Relaxed structures: TaWMoSi6

One point defect at a time was put into TaWMoSi6: Si vacancy (next to 4 Mo, 5 Si and 1 W); Si vacancy (next to 1 Mo, 5 Si and 4 W); Ta-on-W antisite. The perfect cell has 36 atoms. Its lattice was held, and the atoms relaxed.

TaWMoSi6 (I4mm), relaxed in r2SCAN+SOC:
{"group": "I4mm", "cell": {"a": 3.224, "c": 23.788}, "sites": [["Mo", "2a", 0, 0, 0.3318], ["Si", "2a", 0, 0, 0.1132], ["Si", "2a", 0, 0, 0.2222], ["Si", "2a", 0, 0, 0.4427], ["Si", "2a", 0, 0, 0.5572], ["Si", "2a", 0, 0, 0.7782], ["Si", "2a", 0, 0, 0.8865], ["Ta", "2a", 0, 0, 0.0001], ["W", "2a", 0, 0, 0.668]]}

A neutral Si vacancy (next to 4 Mo, 5 Si and 1 W) in TaWMoSi6 (I4mm), 36-atom cell, relaxed in r2SCAN:
35
Lattice="-6.4478 0 0 0 6.4478 0 1.612 1.612 -11.8993" pbc="T T T"
Ta -1.614 4.838 -11.892
Ta -4.834 8.058 -11.892
Ta -1.614 8.058 -11.895
Si -3.226 3.226 -10.528
Si 0.001 3.225 -10.51
Si -3.226 6.446 -10.525
Si 0.002 6.446 -10.528
Si -4.828 1.604 -9.199
Si -1.62 1.604 -9.198
Si -4.828 4.844 -9.202
Si -1.62 4.844 -9.199
W 0 3.224 -7.964
W -3.224 3.224 -7.919
W -3.224 6.447 -7.888
W 0 6.447 -7.919
Si -4.885 1.66 -6.57
Si -1.563 1.66 -6.571
Si -4.884 4.788 -6.57
Si -1.563 4.787 -6.57
Si -3.223 3.224 -5.27
Si -3.223 6.448 -5.306
Si 0 6.448 -5.27
Mo -4.8 1.576 -3.977
Mo -1.648 1.576 -3.977
Mo -4.8 4.872 -3.974
Mo -1.648 4.872 -3.977
Si -0.001 3.223 -2.83
Si -3.223 3.222 -2.706
Si -3.223 6.449 -2.694
Si -0.002 6.449 -2.706
Si -4.844 1.62 -1.393
Si -1.603 1.62 -1.391
Si -4.844 4.828 -1.394
Si -1.604 4.828 -1.393
Ta 0.002 3.226 -0.01

A neutral Si vacancy (next to 4 Mo, 5 Si and 1 W) in TaWMoSi6 (I4mm), 36-atom cell, relaxed in PBEsol:
35
Lattice="-6.4252 0 0 0 6.4252 0 1.6063 1.6063 -11.9091" pbc="T T T"
Ta -1.608 4.821 -11.904
Ta -4.817 8.03 -11.904
Ta -1.608 8.03 -11.908
Si -3.214 3.214 -10.538
Si 0.001 3.214 -10.524
Si -3.215 6.423 -10.535
Si 0.001 6.423 -10.538
Si -4.809 1.597 -9.209
Si -1.616 1.597 -9.208
Si -4.81 4.828 -9.212
Si -1.616 4.829 -9.209
W 0 3.213 -7.972
W -3.213 3.213 -7.924
W -3.213 6.425 -7.893
W 0 6.425 -7.924
Si -4.878 1.665 -6.565
Si -1.548 1.665 -6.566
Si -4.878 4.76 -6.565
Si -1.547 4.759 -6.565
Si -3.212 3.213 -5.273
Si -3.212 6.426 -5.314
Si 0 6.426 -5.273
Mo -4.785 1.572 -3.98
Mo -1.64 1.572 -3.981
Mo -4.785 4.853 -3.978
Mo -1.641 4.853 -3.98
Si -0.001 3.212 -2.84
Si -3.211 3.211 -2.708
Si -3.211 6.426 -2.697
Si -0.001 6.426 -2.708
Si -4.828 1.616 -1.396
Si -1.597 1.616 -1.394
Si -4.828 4.81 -1.397
Si -1.597 4.81 -1.396
Ta 0.002 3.214 -0.011

A neutral Si vacancy (next to 1 Mo, 5 Si and 4 W) in TaWMoSi6 (I4mm), 36-atom cell, relaxed in r2SCAN:
35
Lattice="-6.4478 0 0 0 6.4478 0 1.612 1.612 -11.8993" pbc="T T T"
Ta -1.614 4.834 -11.885
Si -3.216 3.232 -10.515
Si -0.009 3.233 -10.516
Si -3.215 6.439 -10.516
Si -0.009 6.439 -10.517
Si -4.837 1.611 -9.217
Si -1.61 1.611 -9.204
Si -4.837 4.837 -9.204
Si -1.611 4.837 -9.07
W -3.26 3.188 -7.924
W 0.036 3.188 -7.921
W -3.26 6.484 -7.921
W 0.036 6.484 -7.921
Si -4.836 1.611 -6.573
Si -1.612 1.612 -6.616
Si -4.836 4.836 -6.616
Si -3.173 3.275 -5.314
Si -0.051 3.275 -5.315
Si -3.172 6.397 -5.315
Si -0.051 6.397 -5.314
Mo -4.835 1.613 -4.011
Mo -1.612 1.613 -3.985
Mo -4.835 4.836 -3.985
Mo -1.612 4.836 -3.933
Si -3.232 3.216 -2.706
Si 0.008 3.216 -2.71
Si -3.232 6.456 -2.71
Si 0.008 6.456 -2.71
Si -4.833 1.614 -1.382
Si -1.614 1.614 -1.377
Si -4.834 4.833 -1.377
Si -1.614 4.834 -1.396
Ta -6.446 0.002 0.001
Ta -3.226 0.002 -0.004
Ta -6.446 3.222 -0.004

A neutral Si vacancy (next to 1 Mo, 5 Si and 4 W) in TaWMoSi6 (I4mm), 36-atom cell, relaxed in PBEsol:
35
Lattice="-6.4252 0 0 0 6.4252 0 1.6063 1.6063 -11.9091" pbc="T T T"
Ta -4.817 1.608 -11.907
Ta -1.608 4.817 -11.895
Si -3.204 3.222 -10.523
Si -0.01 3.222 -10.524
Si -3.203 6.416 -10.524
Si -0.009 6.416 -10.526
Si -4.82 1.605 -9.225
Si -1.605 1.605 -9.214
Si -4.82 4.82 -9.214
Si -1.605 4.82 -9.076
W -3.247 3.178 -7.928
W 0.035 3.178 -7.926
W -3.247 6.46 -7.926
W 0.034 6.459 -7.926
Si -4.819 1.606 -6.569
Si -1.606 1.606 -6.617
Si -4.819 4.819 -6.617
Si -3.15 3.275 -5.325
Si -0.063 3.276 -5.325
Si -3.149 6.363 -5.325
Si -0.063 6.363 -5.324
Mo -4.818 1.607 -4.013
Mo -1.607 1.607 -3.988
Mo -4.818 4.819 -3.988
Mo -1.607 4.819 -3.932
Si -3.222 3.203 -2.709
Si 0.01 3.203 -2.712
Si -3.222 6.435 -2.712
Si 0.01 6.435 -2.713
Si -4.817 1.608 -1.384
Si -1.608 1.608 -1.381
Si -4.817 4.817 -1.381
Si -1.608 4.817 -1.394
Ta -3.215 0.002 -0.004
Ta -6.423 3.21 -0.004

A neutral Ta-on-W antisite in TaWMoSi6 (I4mm), 36-atom cell, relaxed in r2SCAN:
36
Lattice="-6.4478 0 0 0 6.4478 0 1.612 1.612 -11.8993" pbc="T T T"
Si -3.224 3.224 -10.542
Si 0 3.224 -10.535
Si -3.224 6.447 -10.542
Si 0 6.447 -10.542
Si -4.825 1.601 -9.218
Si -1.622 1.601 -9.218
Si -4.825 4.846 -9.219
Si -1.623 4.847 -9.218
W -3.224 3.224 -7.902
Ta 0 3.224 -7.903
W -3.224 6.448 -7.9
W 0 6.448 -7.902
Si -4.821 1.598 -6.601
Si -1.626 1.598 -6.601
Si -4.821 4.85 -6.6
Si -1.626 4.85 -6.601
Si -3.224 3.224 -5.275
Si 0 3.224 -5.273
Si -3.224 6.448 -5.277
Si 0 6.448 -5.275
Mo -4.833 1.609 -3.993
Mo -1.615 1.609 -3.992
Mo -4.833 4.839 -3.993
Mo -1.615 4.839 -3.993
Si -3.224 3.223 -2.697
Si -0.001 3.223 -2.701
Si -3.224 6.448 -2.694
Si -0.001 6.448 -2.697
Si -4.836 1.612 -1.366
Si -1.612 1.612 -1.363
Si -4.836 4.836 -1.371
Si -1.612 4.835 -1.366
Ta -6.446 3.226 -0.006
Ta -3.226 3.226 -0.005
Ta -6.446 6.446 -0.005
Ta -3.226 6.446 -0.004

A neutral Ta-on-W antisite in TaWMoSi6 (I4mm), 36-atom cell, relaxed in PBEsol:
36
Lattice="-6.4252 0 0 0 6.4252 0 1.6063 1.6063 -11.9091" pbc="T T T"
Si -3.213 3.213 -10.551
Si -3.213 6.425 -10.552
Si 0 6.425 -10.551
Si 0 3.213 -10.546
Si -4.809 1.596 -9.229
Si -1.616 1.596 -9.229
Si -4.809 4.829 -9.23
Si -1.616 4.829 -9.229
W -3.213 3.213 -7.909
Ta 0 3.213 -7.91
W -3.213 6.425 -7.907
W 0 6.425 -7.909
Si -4.806 1.593 -6.603
Si -1.619 1.593 -6.603
Si -4.806 4.832 -6.603
Si -1.619 4.832 -6.603
Si -3.213 3.213 -5.278
Si 0 3.213 -5.277
Si -3.213 6.425 -5.28
Si 0 6.425 -5.278
Mo -4.816 1.603 -3.995
Mo -1.609 1.603 -3.995
Mo -4.816 4.822 -3.995
Mo -1.609 4.822 -3.995
Si -3.212 3.212 -2.697
Si -0.001 3.212 -2.701
Si -3.212 6.426 -2.694
Si -0.001 6.426 -2.697
Si -4.819 1.606 -1.369
Si -1.606 1.606 -1.366
Si -4.819 4.819 -1.374
Si -1.606 4.819 -1.369
Ta -6.423 3.215 -0.007
Ta -3.215 3.215 -0.006
Ta -6.423 6.423 -0.006
Ta -3.215 6.423 -0.005

A neutral Ta-on-W antisite in TaWMoSi6 (I4mm), 36-atom cell, relaxed in r2SCAN+SOC:
36
Lattice="-6.4479 0 0 0 6.4479 0 1.612 1.612 -11.8941" pbc="T T T"
Si -3.225 3.224 -10.538
Si 0 3.224 -10.532
Si -3.224 6.447 -10.537
Si 0 6.447 -10.538
Si -4.825 1.602 -9.215
Si -1.622 1.602 -9.215
Si -4.826 4.846 -9.215
Si -1.622 4.846 -9.215
W -3.224 3.224 -7.9
Ta 0 3.224 -7.9
W -3.224 6.448 -7.897
W 0 6.448 -7.9
Si -4.822 1.598 -6.598
Si -1.626 1.598 -6.598
Si -4.822 4.85 -6.598
Si -1.626 4.85 -6.598
Si -3.224 3.224 -5.272
Si 0 3.224 -5.271
Si -3.224 6.448 -5.275
Si 0 6.448 -5.272
Mo -4.833 1.609 -3.991
Mo -1.615 1.609 -3.99
Mo -4.833 4.839 -3.991
Mo -1.615 4.839 -3.991
Si -3.224 3.223 -2.695
Si -0.001 3.223 -2.7
Si -3.224 6.448 -2.692
Si -0.001 6.448 -2.695
Si -4.836 1.612 -1.365
Si -1.612 1.612 -1.362
Si -4.836 4.836 -1.37
Si -1.612 4.835 -1.365
Ta -6.446 3.226 -0.005
Ta -3.226 3.226 -0.004
Ta -6.446 6.446 -0.004
Ta -3.226 6.446 -0.004
